Relaxed structures: Cd5S3Se2

A uniaxial stress strained Cd5S3Se2 along [001]. Positive strain is tensile. The atoms and the rest of the lattice relaxed, so that the only stress is the imposed one.

Cd5S3Se2 (I-4m2), relaxed in HSE06 (our DFT code):
{"group": "I-4m2", "cell": {"a": 4.236, "c": 29.915}, "sites": [["Cd", "2a", 0, 0, 0], ["Cd", "4e", 0, 0, 0.2021], ["Cd", "4e", 0, 0, 0.394], ["S", "2d", 0, 0.5, 0.75], ["S", "4f", 0, 0.5, 0.1541], ["Se", "4f", 0, 0.5, 0.553]]}

Cd5S3Se2 (I-4m2), relaxed in LDA (SIESTA):
{"group": "I-4m2", "cell": {"a": 4.131, "c": 29.185}, "sites": [["Cd", "2b", 0, 0, 0.5], ["Cd", "4e", 0, 0, 0.1066], ["Cd", "4e", 0, 0, 0.2978], ["S", "2c", 0, 0.5, 0.25], ["S", "4f", 0, 0.5, 0.6544], ["Se", "4f", 0, 0.5, 0.0533]]}

Cd5S3Se2 (I-4m2), -2% uniaxial strain along [001], relaxed in HSE06 (our DFT code):
{"group": "I-4m2", "cell": {"a": 4.271, "c": 29.317}, "sites": [["Cd", "2a", 0, 0, 0], ["Cd", "4e", 0, 0, 0.2022], ["Cd", "4e", 0, 0, 0.3938], ["S", "2d", 0, 0.5, 0.75], ["S", "4f", 0, 0.5, 0.1543], ["Se", "4f", 0, 0.5, 0.5531]]}

Cd5S3Se2 (I-4m2), -2% uniaxial strain along [001], relaxed in PBEsol (our DFT code):
{"group": "I-4m2", "cell": {"a": 4.23, "c": 28.976}, "sites": [["Cd", "2a", 0, 0, 0], ["Cd", "4e", 0, 0, 0.2022], ["Cd", "4e", 0, 0, 0.3936], ["S", "2d", 0, 0.5, 0.75], ["S", "4f", 0, 0.5, 0.1544], ["Se", "4f", 0, 0.5, 0.5532]]}

Cd5S3Se2 (I-4m2), -2% uniaxial strain along [001], relaxed in r2SCAN (our DFT code):
{"group": "I-4m2", "cell": {"a": 4.269, "c": 29.228}, "sites": [["Cd", "2a", 0, 0, 0], ["Cd", "4e", 0, 0, 0.2022], ["Cd", "4e", 0, 0, 0.3936], ["S", "2d", 0, 0.5, 0.75], ["S", "4f", 0, 0.5, 0.1544], ["Se", "4f", 0, 0.5, 0.5532]]}

Cd5S3Se2 (I-4m2), -1% uniaxial strain along [001], relaxed in HSE06 (our DFT code):
{"group": "I-4m2", "cell": {"a": 4.254, "c": 29.616}, "sites": [["Cd", "2a", 0, 0, 0], ["Cd", "4e", 0, 0, 0.2021], ["Cd", "4e", 0, 0, 0.3939], ["S", "2d", 0, 0.5, 0.75], ["S", "4f", 0, 0.5, 0.1542], ["Se", "4f", 0, 0.5, 0.5531]]}

Cd5S3Se2 (I-4m2), -1% uniaxial strain along [001], relaxed in PBEsol (our DFT code):
{"group": "I-4m2", "cell": {"a": 4.213, "c": 29.272}, "sites": [["Cd", "2a", 0, 0, 0], ["Cd", "4e", 0, 0, 0.2022], ["Cd", "4e", 0, 0, 0.3937], ["S", "2d", 0, 0.5, 0.75], ["S", "4f", 0, 0.5, 0.1543], ["Se", "4f", 0, 0.5, 0.5532]]}

Cd5S3Se2 (I-4m2), -1% uniaxial strain along [001], relaxed in r2SCAN (our DFT code):
{"group": "I-4m2", "cell": {"a": 4.251, "c": 29.526}, "sites": [["Cd", "2b", 0, 0, 0.5], ["Cd", "4e", 0, 0, 0.1062], ["Cd", "4e", 0, 0, 0.2978], ["S", "2c", 0, 0.5, 0.25], ["S", "4f", 0, 0.5, 0.6543], ["Se", "4f", 0, 0.5, 0.0531]]}

Cd5S3Se2 (I-4m2), +1% uniaxial strain along [001], relaxed in HSE06 (our DFT code):
{"group": "I-4m2", "cell": {"a": 4.219, "c": 30.214}, "sites": [["Cd", "2a", 0, 0, 0], ["Cd", "4e", 0, 0, 0.2021], ["Cd", "4e", 0, 0, 0.3941], ["S", "2d", 0, 0.5, 0.75], ["S", "4f", 0, 0.5, 0.154], ["Se", "4f", 0, 0.5, 0.553]]}

Cd5S3Se2 (I-4m2), +1% uniaxial strain along [001], relaxed in PBEsol (our DFT code):
{"group": "I-4m2", "cell": {"a": 4.177, "c": 29.863}, "sites": [["Cd", "2a", 0, 0, 0], ["Cd", "4e", 0, 0, 0.2021], ["Cd", "4e", 0, 0, 0.3939], ["S", "2d", 0, 0.5, 0.75], ["S", "4f", 0, 0.5, 0.1541], ["Se", "4f", 0, 0.5, 0.5531]]}

Cd5S3Se2 (I-4m2), +1% uniaxial strain along [001], relaxed in r2SCAN (our DFT code):
{"group": "I-4m2", "cell": {"a": 4.215, "c": 30.123}, "sites": [["Cd", "2a", 0, 0, 0], ["Cd", "4e", 0, 0, 0.2021], ["Cd", "4e", 0, 0, 0.394], ["S", "2d", 0, 0.5, 0.75], ["S", "4f", 0, 0.5, 0.1541], ["Se", "4f", 0, 0.5, 0.553]]}

Cd5S3Se2 (I-4m2), +2% uniaxial strain along [001], relaxed in HSE06 (our DFT code):
{"group": "I-4m2", "cell": {"a": 4.201, "c": 30.513}, "sites": [["Cd", "2b", 0, 0, 0.5], ["Cd", "4e", 0, 0, 0.1058], ["Cd", "4e", 0, 0, 0.298], ["S", "2c", 0, 0.5, 0.25], ["S", "4f", 0, 0.5, 0.654], ["Se", "4f", 0, 0.5, 0.0529]]}

Cd5S3Se2 (I-4m2), +2% uniaxial strain along [001], relaxed in PBEsol (our DFT code):
{"group": "I-4m2", "cell": {"a": 4.16, "c": 30.159}, "sites": [["Cd", "2a", 0, 0, 0], ["Cd", "4e", 0, 0, 0.2021], ["Cd", "4e", 0, 0, 0.394], ["S", "2d", 0, 0.5, 0.75], ["S", "4f", 0, 0.5, 0.1541], ["Se", "4f", 0, 0.5, 0.553]]}

Cd5S3Se2 (I-4m2), +2% uniaxial strain along [001], relaxed in r2SCAN (our DFT code):
{"group": "I-4m2", "cell": {"a": 4.197, "c": 30.421}, "sites": [["Cd", "2a", 0, 0, 0], ["Cd", "4e", 0, 0, 0.2021], ["Cd", "4e", 0, 0, 0.3941], ["S", "2d", 0, 0.5, 0.75], ["S", "4f", 0, 0.5, 0.154], ["Se", "4f", 0, 0.5, 0.553]]}

Cd5S3Se2 (I-4m2), +2% uniaxial strain along [001], relaxed in LDA (SIESTA):
{"group": "I-4m2", "cell": {"a": 4.094, "c": 29.767}, "sites": [["Cd", "2b", 0, 0, 0.5], ["Cd", "4e", 0, 0, 0.1064], ["Cd", "4e", 0, 0, 0.2978], ["S", "2c", 0, 0.5, 0.25], ["S", "4f", 0, 0.5, 0.6543], ["Se", "4f", 0, 0.5, 0.0532]]}

Cd5S3Se2 (I-4m2), +2% uniaxial strain along [001], other dimensions held, relaxed in HSE06 (our DFT code):
{"group": "I-4m2", "cell": {"a": 4.236, "c": 30.513}, "sites": [["Cd", "2b", 0, 0, 0.5], ["Cd", "4e", 0, 0, 0.1058], ["Cd", "4e", 0, 0, 0.298], ["S", "2c", 0, 0.5, 0.25], ["S", "4f", 0, 0.5, 0.654], ["Se", "4f", 0, 0.5, 0.0529]]}

Cd5S3Se2 (I-4m2), +2% uniaxial strain along [001], other dimensions held, relaxed in PBEsol (our DFT code):
{"group": "I-4m2", "cell": {"a": 4.195, "c": 30.159}, "sites": [["Cd", "2b", 0, 0, 0.5], ["Cd", "4e", 0, 0, 0.106], ["Cd", "4e", 0, 0, 0.2979], ["S", "2c", 0, 0.5, 0.25], ["S", "4f", 0, 0.5, 0.6541], ["Se", "4f", 0, 0.5, 0.053]]}

Cd5S3Se2 (I-4m2), +2% uniaxial strain along [001], other dimensions held, relaxed in r2SCAN (our DFT code):
{"group": "I-4m2", "cell": {"a": 4.233, "c": 30.421}, "sites": [["Cd", "2a", 0, 0, 0], ["Cd", "4e", 0, 0, 0.2021], ["Cd", "4e", 0, 0, 0.3941], ["S", "2d", 0, 0.5, 0.75], ["S", "4f", 0, 0.5, 0.1541], ["Se", "4f", 0, 0.5, 0.553]]}
